Relaxed structures: GeSi3

In GeSi3, one Ge atom in 7 was replaced by P, Ga or Sb. All runs used one cell of 28 atoms, in which the atoms and the lattice relaxed.

P substituting for Ge in GeSi3 (R3m), 1 in 7, relaxed in PBEsol (VASP):
{"group": "R3", "cell": {"a": 10.203, "c": 18.969}, "sites": [["Ge", "9b", 0.0481, 0.2401, 0.0057], ["Ge", "9b", 0.1449, 0.7181, 0.3407], ["P", "3a", 0, 0, 0.339], ["Si", "3a", 0, 0, 0.4629], ["Si", "3a", 0, 0, 0.8399], ["Si", "3a", 0, 0, 0.9627], ["Si", "9b", 0.0468, 0.2382, 0.1318], ["Si", "9b", 0.048, 0.2381, 0.505], ["Si", "9b", 0.0508, 0.2378, 0.6286], ["Si", "9b", 0.1418, 0.7128, 0.4671], ["Si", "9b", 0.1446, 0.7128, 0.8396], ["Si", "9b", 0.1463, 0.7121, 0.9633]]}

Ga substituting for Ge in GeSi3 (R3m), 1 in 7, relaxed in PBEsol (VASP):
{"group": "R3", "cell": {"a": 10.241, "c": 19.101}, "sites": [["Ga", "3a", 0, 0, 0.4838], ["Ge", "9b", 0.049, 0.2384, 0.1495], ["Ge", "9b", 0.1418, 0.7137, 0.4819], ["Si", "3a", 0, 0, 0.1053], ["Si", "3a", 0, 0, 0.6084], ["Si", "3a", 0, 0, 0.9819], ["Si", "9b", 0.0471, 0.239, 0.7723], ["Si", "9b", 0.0474, 0.2373, 0.6495], ["Si", "9b", 0.0482, 0.2383, 0.2753], ["Si", "9b", 0.1421, 0.715, 0.9824], ["Si", "9b", 0.1433, 0.7152, 0.6076], ["Si", "9b", 0.1444, 0.7142, 0.105]]}

Sb substituting for Ge in GeSi3 (R3m), 1 in 7, relaxed in PBEsol (VASP):
{"group": "R3", "cell": {"a": 10.296, "c": 19.142}, "sites": [["Ge", "9b", 0.0438, 0.2347, 0.1499], ["Ge", "9b", 0.1449, 0.7125, 0.4822], ["Sb", "3a", 0, 0, 0.4822], ["Si", "3a", 0, 0, 0.1053], ["Si", "3a", 0, 0, 0.6176], ["Si", "3a", 0, 0, 0.9822], ["Si", "9b", 0.0464, 0.2382, 0.7722], ["Si", "9b", 0.0484, 0.2384, 0.2756], ["Si", "9b", 0.0489, 0.2416, 0.6497], ["Si", "9b", 0.1296, 0.7185, 0.1026], ["Si", "9b", 0.1425, 0.7151, 0.9806], ["Si", "9b", 0.1436, 0.7141, 0.608]]}
